Crystal record: NdCoGa (Pnma)

The starting structure is Materials Project mp-1103578.

Method
VASP relaxed the atoms and the lattice in PBE, with PBE PAW potentials (Co, Ga_d, Nd_3), a 520 eV cutoff, Gaussian smearing of 0.1 eV and 4×6×4 k-points along the computed cell's own vectors. The spins are collinear and spin–orbit coupling is left out, so no moment has an orbital part. An atom's moment is the part within a sphere round it, so the atoms' moments needn't add up to the cell's.

Computing times, on virtual CPUs of a shared Intel Xeon server
Method | k-points | Work | Runs | Total CPU time
PBE (VASP) | 4×6×4 | 1 cell of 12 atoms, relaxed | 7 | 7 h
A total includes any relaxation, mostly from another method's geometry, and further runs for band edges, spin states, other properties or references, whose cells and meshes can differ.

The 4f electrons of Nd are frozen in the core, as in Nd³⁺, so no computed moment includes theirs. By Hund's rules the free ion has 3.27 μB, from spin and orbit together, and a crystal's field can lower that. The PBE formation energy is against the pure elements, each relaxed by the same method, and has no fitted corrections. In a test on known compounds, such values lay typically 0.05 eV per atom from measured enthalpies, and over 0.18 in one case of ten. It doesn't show whether the crystal is stable against other compounds.

Structure
The crystal is orthorhombic, Pnma (No. 62), with a = 7.357 Å, b = 4.560 Å, c = 6.792 Å. These and the sites are of the conventional cell, and the computed one has 12 atoms.

Element | Site | Position | Spin moment in PBE, without the 4f electrons of Nd (μB)
Co | 4c | 0.1440, 3/4, 0.4366 | 0.00
Ga | 4c | 0.1879, 1/4, 0.6155 | 0.00
Nd | 4c | 0.0357, 1/4, 0.1888 | 0.00

Results
Property | Method and value
Net spin moment of the 12-atom cell, without the 4f electrons of Nd | PBE gives 0.00 μB
Formation energy | PBE gives −0.411 eV/atom
Volume | PBE gives 18.99 Å³ per atom

In PBE the state given has no atom with a moment of 0.1 μB or more, and no gap or one of under 0.1 eV. Its spins started with sizes of 2.5 μB on Co. The crystal was first relaxed from a start with parallel spins, and two other patterns of signs were then tried at that geometry. Both ended with much the same moments as the first. An order that wasn't tried may lie lower. The relaxation kept the symmetry of the atoms and their starting spins. Any distortions of under 0.02 Å were then averaged out.